Crystal record: Ca4Mg4Si3Ge (I4mm)

This crystal was built from CaMgGe (P4/nmm) by replacing 75% of the Ge by Si in an ordered pattern.

The geometry is from HSE06 (VASP, 500 eV cutoff) under symmetry constraints. Single-point runs followed with MS0 (VASP). Values from r2SCAN (VASP) and the machine-learned potential SevenNet-0 follow a separate relaxation.

Computing times, on virtual CPUs of a shared Intel Xeon server
Method | k-points | One run
HSE06 (VASP) | 3×3×3 | 7.5 min on 16 CPUs
r2SCAN (VASP) | 6×6×6 | 5.6 min on 2 CPUs
MS0 (VASP) | 6×6×6 | 7.3 min on 2 CPUs
G0W0@HSE06 (VASP) | 2×2×2 | 17 min on 16 CPUs
evGW0@r2SCAN (VASP) | 2×2×2 | 9.3 min on 16 CPUs
SevenNet-0 | n/a | under 1 s on 1 CPU
One run is the wall time to compute the 12-atom cell from scratch, at fixed geometry with those k-points, plus any analysis of its bands, orbitals and charges, which differs between methods. Semilocal runs correct the energies, forces and stresses of HSE06 (VASP) for a coarse k-mesh, and a single run's time leaves them out.

MS0 is the first meta-GGA “made simple”. MS0 typically makes a semiconductor's gap 0.6 eV too narrow. The HSE06 k-mesh is coarse, which can put its gap about 0.05 eV off.

The crystal is tetragonal (I4mm). Its primitive cell in fractional coordinates:
a, b, c = 6.203, 6.203, 8.528 Å; α, β, γ = 111.33°, 111.33°, 90°
Mg 0.0002 0.9991 0.9993
Mg 0.4991 0.5002 0.9993
Mg 0.0002 0.5002 0.9993
Mg 0.4991 0.9991 0.9993
Ca 0.9228 0.9228 0.3457
Ca 0.4228 0.4228 0.3457
Ca 0.577 0.077 0.6541
Ca 0.0777 0.5777 0.6554
Si 0.1348 0.1348 0.7696
Si 0.6348 0.6348 0.7696
Si 0.3647 0.8647 0.2295
Ge 0.8667 0.3667 0.2333

Property | Method and value
Band gap (eV) | HSE06 gives 0.50, r2SCAN gives 0.25, MS0 gives 0.42
Formation energy (eV/atom) | HSE06 gives −0.478, r2SCAN gives −0.517, SevenNet-0 gives −0.467
Volume per atom (Å³) | HSE06 gives 23.45, r2SCAN gives 23.36, SevenNet-0 gives 23.47
Bulk modulus (GPa) | SevenNet-0 gives 54

In HSE06 the valence edge is mainly Si p and Ge p. Local-orbital LDA in the program SIESTA disagrees on the band gap, giving 0.00 eV. PBEsol in the program VASP disagrees on the band gap, giving 0.00 eV.

At 0 K, SevenNet-0 finds no imaginary vibration in a supercell of 48 atoms.